Relaxed structures: Sn3Si2Ge

Biaxial strain was applied to Sn3Si2Ge in the (001) plane. Positive strain is tensile. Indices refer to the conventional cell of the ordered crystal (Imm2). The atoms and the rest of the lattice relaxed, so that the only stress is the imposed one.

Sn3Si2Ge (Imm2), relaxed in HSE06 (our DFT code):
{"group": "Imm2", "cell": {"a": 4.276, "b": 12.733, "c": 6.051}, "sites": [["Ge", "2a", 0, 0, 0.0286], ["Si", "4d", 0, 0.1606, 0.2396], ["Sn", "2b", 0, 0.5, 0.2724], ["Sn", "4d", 0, 0.3253, 0.9849]]}

Sn3Si2Ge (Imm2), relaxed in PBEsol (our DFT code):
{"group": "Imm2", "cell": {"a": 4.271, "b": 12.705, "c": 6.033}, "sites": [["Ge", "2a", 0, 0, 0.0287], ["Si", "4d", 0, 0.1604, 0.2397], ["Sn", "2b", 0, 0.5, 0.2726], ["Sn", "4d", 0, 0.3251, 0.9847]]}

Sn3Si2Ge (Imm2), relaxed in r2SCAN (our DFT code):
{"group": "Imm2", "cell": {"a": 4.281, "b": 12.747, "c": 6.056}, "sites": [["Ge", "2a", 0, 0, 0.971], ["Si", "4d", 0, 0.1603, 0.7607], ["Sn", "2b", 0, 0.5, 0.7271], ["Sn", "4d", 0, 0.3252, 0.0152]]}

Sn3Si2Ge (Imm2), relaxed in PBE0-1/3 (our DFT code):
{"group": "Imm2", "cell": {"a": 4.251, "b": 12.68, "c": 6.034}, "sites": [["Ge", "2a", 0, 0, 0.0283], ["Si", "4d", 0, 0.1606, 0.2394], ["Sn", "2b", 0, 0.5, 0.2721], ["Sn", "4d", 0, 0.3254, 0.9853]]}

Sn3Si2Ge (Imm2), relaxed in LDA (CP2K):
{"group": "Imm2", "cell": {"a": 4.209, "b": 12.529, "c": 5.946}, "sites": [["Ge", "2a", 0, 0, 0.0269], ["Si", "4d", 0, 0.1607, 0.24], ["Sn", "2b", 0, 0.5, 0.2714], ["Sn", "4d", 0, 0.3258, 0.9858]]}

Sn3Si2Ge (Imm2), -0.5% biaxial strain in the (001) plane, relaxed in HSE06 (our DFT code):
{"group": "Imm2", "cell": {"a": 4.253, "b": 12.668, "c": 6.076}, "sites": [["Ge", "2b", 0, 0.5, 0.0286], ["Si", "4d", 0, 0.3393, 0.2395], ["Sn", "2a", 0, 0, 0.2725], ["Sn", "4d", 0, 0.1747, 0.9849]]}

Sn3Si2Ge (Imm2), -0.5% biaxial strain in the (001) plane, relaxed in PBEsol (our DFT code):
{"group": "Imm2", "cell": {"a": 4.249, "b": 12.641, "c": 6.059}, "sites": [["Ge", "2a", 0, 0, 0.0287], ["Si", "4d", 0, 0.1605, 0.2396], ["Sn", "2b", 0, 0.5, 0.2726], ["Sn", "4d", 0, 0.3251, 0.9847]]}

Sn3Si2Ge (Imm2), -0.5% biaxial strain in the (001) plane, relaxed in r2SCAN (our DFT code):
{"group": "Imm2", "cell": {"a": 4.26, "b": 12.682, "c": 6.08}, "sites": [["Ge", "2a", 0, 0, 0.029], ["Si", "4d", 0, 0.1604, 0.2392], ["Sn", "2b", 0, 0.5, 0.2729], ["Sn", "4d", 0, 0.3253, 0.9848]]}

Sn3Si2Ge (Imm2), -0.5% biaxial strain in the (001) plane, relaxed in PBE0-1/3 (our DFT code):
{"group": "Imm2", "cell": {"a": 4.231, "b": 12.61, "c": 6.058}, "sites": [["Ge", "2b", 0, 0.5, 0.0283], ["Si", "4d", 0, 0.3393, 0.2395], ["Sn", "2a", 0, 0, 0.2723], ["Sn", "4d", 0, 0.1745, 0.9853]]}

Sn3Si2Ge (Imm2), -0.5% biaxial strain in the (001) plane, relaxed in LDA (CP2K):
{"group": "Imm2", "cell": {"a": 4.188, "b": 12.464, "c": 5.971}, "sites": [["Ge", "2b", 0, 0.5, 0.027], ["Si", "4d", 0, 0.3392, 0.24], ["Sn", "2a", 0, 0, 0.2715], ["Sn", "4d", 0, 0.1742, 0.9858]]}

Sn3Si2Ge (Imm2), -1% biaxial strain in the (001) plane, relaxed in HSE06 (our DFT code):
{"group": "Imm2", "cell": {"a": 4.232, "b": 12.604, "c": 6.101}, "sites": [["Ge", "2a", 0, 0, 0.0287], ["Si", "4d", 0, 0.1608, 0.2395], ["Sn", "2b", 0, 0.5, 0.2725], ["Sn", "4d", 0, 0.3254, 0.9849]]}

Sn3Si2Ge (Imm2), -1% biaxial strain in the (001) plane, relaxed in PBEsol (our DFT code):
{"group": "Imm2", "cell": {"a": 4.228, "b": 12.578, "c": 6.086}, "sites": [["Ge", "2a", 0, 0, 0.0288], ["Si", "4d", 0, 0.1606, 0.2396], ["Sn", "2b", 0, 0.5, 0.2726], ["Sn", "4d", 0, 0.3252, 0.9847]]}

Sn3Si2Ge (Imm2), -1% biaxial strain in the (001) plane, relaxed in r2SCAN (our DFT code):
{"group": "Imm2", "cell": {"a": 4.239, "b": 12.619, "c": 6.105}, "sites": [["Ge", "2a", 0, 0, 0.0291], ["Si", "4d", 0, 0.1605, 0.2392], ["Sn", "2b", 0, 0.5, 0.273], ["Sn", "4d", 0, 0.3253, 0.9848]]}

Sn3Si2Ge (Imm2), -1% biaxial strain in the (001) plane, relaxed in PBE0-1/3 (our DFT code):
{"group": "Imm2", "cell": {"a": 4.21, "b": 12.547, "c": 6.083}, "sites": [["Ge", "2a", 0, 0, 0.0283], ["Si", "4d", 0, 0.1608, 0.2394], ["Sn", "2b", 0, 0.5, 0.2723], ["Sn", "4d", 0, 0.3256, 0.9852]]}

Sn3Si2Ge (Imm2), -1% biaxial strain in the (001) plane, relaxed in LDA (CP2K):
{"group": "Imm2", "cell": {"a": 4.167, "b": 12.401, "c": 5.995}, "sites": [["Ge", "2a", 0, 0, 0.027], ["Si", "4d", 0, 0.1608, 0.2399], ["Sn", "2b", 0, 0.5, 0.2715], ["Sn", "4d", 0, 0.3259, 0.9858]]}

Sn3Si2Ge (Imm2), -1.5% biaxial strain in the (001) plane, relaxed in HSE06 (our DFT code):
{"group": "Imm2", "cell": {"a": 4.211, "b": 12.541, "c": 6.125}, "sites": [["Ge", "2a", 0, 0, 0.0287], ["Si", "4d", 0, 0.1609, 0.2394], ["Sn", "2b", 0, 0.5, 0.2725], ["Sn", "4d", 0, 0.3255, 0.9849]]}

Sn3Si2Ge (Imm2), -1.5% biaxial strain in the (001) plane, relaxed in PBEsol (our DFT code):
{"group": "Imm2", "cell": {"a": 4.206, "b": 12.514, "c": 6.112}, "sites": [["Ge", "2b", 0, 0.5, 0.0288], ["Si", "4d", 0, 0.3393, 0.2395], ["Sn", "2a", 0, 0, 0.2727], ["Sn", "4d", 0, 0.1747, 0.9847]]}

Sn3Si2Ge (Imm2), -1.5% biaxial strain in the (001) plane, relaxed in r2SCAN (our DFT code):
{"group": "Imm2", "cell": {"a": 4.217, "b": 12.555, "c": 6.13}, "sites": [["Ge", "2a", 0, 0, 0.0291], ["Si", "4d", 0, 0.1606, 0.2391], ["Sn", "2b", 0, 0.5, 0.273], ["Sn", "4d", 0, 0.3254, 0.9848]]}

Sn3Si2Ge (Imm2), -1.5% biaxial strain in the (001) plane, relaxed in PBE0-1/3 (our DFT code):
{"group": "Imm2", "cell": {"a": 4.189, "b": 12.483, "c": 6.107}, "sites": [["Ge", "2b", 0, 0.5, 0.0284], ["Si", "4d", 0, 0.3391, 0.2394], ["Sn", "2a", 0, 0, 0.2724], ["Sn", "4d", 0, 0.1744, 0.9852]]}

Sn3Si2Ge (Imm2), -1.5% biaxial strain in the (001) plane, relaxed in LDA (CP2K):
{"group": "Imm2", "cell": {"a": 4.146, "b": 12.339, "c": 6.019}, "sites": [["Ge", "2b", 0, 0.5, 0.027], ["Si", "4d", 0, 0.3391, 0.2399], ["Sn", "2a", 0, 0, 0.2716], ["Sn", "4d", 0, 0.174, 0.9858]]}

Sn3Si2Ge (Imm2), -1.5% biaxial strain in the (001) plane, other dimensions held, relaxed in HSE06 (our DFT code):
{"group": "Imm2", "cell": {"a": 4.211, "b": 12.541, "c": 6.049}, "sites": [["Ge", "2a", 0, 0, 0.9714], ["Si", "4d", 0, 0.1607, 0.7604], ["Sn", "2b", 0, 0.5, 0.7277], ["Sn", "4d", 0, 0.3253, 0.015]]}

Sn3Si2Ge (Imm2), -1.5% biaxial strain in the (001) plane, other dimensions held, relaxed in PBEsol (our DFT code):
{"group": "Imm2", "cell": {"a": 4.206, "b": 12.514, "c": 6.032}, "sites": [["Ge", "2a", 0, 0, 0.9714], ["Si", "4d", 0, 0.1605, 0.7602], ["Sn", "2b", 0, 0.5, 0.7276], ["Sn", "4d", 0, 0.3251, 0.0153]]}

Sn3Si2Ge (Imm2), -1.5% biaxial strain in the (001) plane, other dimensions held, relaxed in r2SCAN (our DFT code):
{"group": "Imm2", "cell": {"a": 4.217, "b": 12.555, "c": 6.055}, "sites": [["Ge", "2a", 0, 0, 0.029], ["Si", "4d", 0, 0.1604, 0.2393], ["Sn", "2b", 0, 0.5, 0.2728], ["Sn", "4d", 0, 0.3252, 0.9848]]}

Sn3Si2Ge (Imm2), -1.5% biaxial strain in the (001) plane, other dimensions held, relaxed in PBE0-1/3 (our DFT code):
{"group": "Imm2", "cell": {"a": 4.189, "b": 12.483, "c": 6.041}, "sites": [["Ge", "2a", 0, 0, 0.0282], ["Si", "4d", 0, 0.1607, 0.2395], ["Sn", "2b", 0, 0.5, 0.2722], ["Sn", "4d", 0, 0.3255, 0.9853]]}

Sn3Si2Ge (Imm2), -1.5% biaxial strain in the (001) plane, other dimensions held, relaxed in LDA (CP2K):
{"group": "Imm2", "cell": {"a": 4.146, "b": 12.339, "c": 5.946}, "sites": [["Ge", "2a", 0, 0, 0.9732], ["Si", "4d", 0, 0.1608, 0.7599], ["Sn", "2b", 0, 0.5, 0.7287], ["Sn", "4d", 0, 0.3258, 0.0141]]}
